Relaxed structures: LuF3

Films of LuF3 with (0001) faces were cut to different thicknesses. Each has the bulk's composition, and bare surfaces. The in-plane lattice was held at the bulk's, and all atoms relaxed.

LuF3 (P-3c1), relaxed in PBEsol (GPAW):
{"group": "P-3c1", "cell": {"a": 6.646, "c": 6.841}, "sites": [["F", "2a", 0, 0, 0.25], ["F", "4d", "1/3", "2/3", 0.182], ["F", "12g", 0.07, 0.3754, 0.4218], ["Lu", "6f", 0, 0.3467, 0.75]]}

The (0001) surface of LuF3 (P-3c1), 3.4 Å film, relaxed in PBEsol (GPAW):
12
Lattice="6.6464 0 0 -3.3232 5.7559 0 0 0 15.35" pbc="T T F"
F 4.265 0.633 6.572
F 1.739 1.746 6.572
F 3.966 3.377 6.572
F 0 3.837 6.702
F 0 0 7.675
Lu 2.46 0 7.675
Lu -1.23 2.131 7.675
Lu 2.093 3.625 7.675
F 3.323 1.919 8.648
F 0.642 2.379 8.778
F -1.584 4.01 8.778
F 0.942 5.123 8.778

The (0001) surface of LuF3 (P-3c1), 6.8 Å film, relaxed in PBEsol (GPAW):
24
Lattice="6.6464 0 0 -3.3232 5.7559 0 0 0 18.7702" pbc="T T F"
F 4.225 0.552 6.529
F 1.689 1.821 6.529
F 4.056 3.383 6.529
F 0 3.837 7.026
F 0 0 7.502
Lu 2.352 0.082 7.694
Lu 5.399 1.996 7.694
Lu 2.219 3.678 7.694
F 3.323 1.919 8.39
F 0.774 2.129 8.823
F -1.866 4.021 8.823
F 1.092 5.362 8.823
F 2.231 0.394 9.947
F 5.19 1.735 9.947
F 2.549 3.627 9.947
F 0 3.837 10.38
Lu 1.105 2.078 11.076
Lu -2.076 3.76 11.076
Lu 0.971 5.674 11.076
F 0 0 11.268
F 3.323 1.919 11.744
F -0.733 2.373 12.241
F 1.635 3.935 12.241
F -0.902 5.204 12.241

The (0001) surface of LuF3 (P-3c1), 10.3 Å film, relaxed in PBEsol (GPAW):
36
Lattice="6.6464 0 0 -3.3232 5.7559 0 0 0 22.1904" pbc="T T F"
F 4.274 0.55 6.551
F 1.662 1.779 6.551
F 4.033 3.427 6.551
F 0 3.837 6.909
F 0 0 7.646
Lu 2.374 0.046 7.687
Lu 5.42 2.033 7.687
Lu 2.176 3.677 7.687
F 3.323 1.919 8.397
F 0.76 2.292 8.846
F -1.718 3.952 8.846
F 0.958 5.268 8.846
F 2.153 0.348 9.903
F 5.268 1.69 9.903
F 2.548 3.717 9.903
F 0 3.837 10.771
F 0 0 11.095
Lu 4.388 0 11.095
Lu 1.129 1.956 11.095
Lu -2.194 3.8 11.095
F 3.323 1.919 11.42
F -0.775 2.039 12.288
F 1.945 4.065 12.288
F -1.17 5.408 12.288
F 4.281 0.488 13.344
F 1.605 1.804 13.344
F 4.083 3.464 13.344
F 0 3.837 13.793
F 0 0 14.545
Lu -1.147 2.079 14.503
Lu 2.096 3.723 14.503
Lu -0.949 5.71 14.503
F 3.323 1.919 15.282
F 0.71 2.329 15.639
F -1.661 3.977 15.639
F 0.951 5.206 15.639
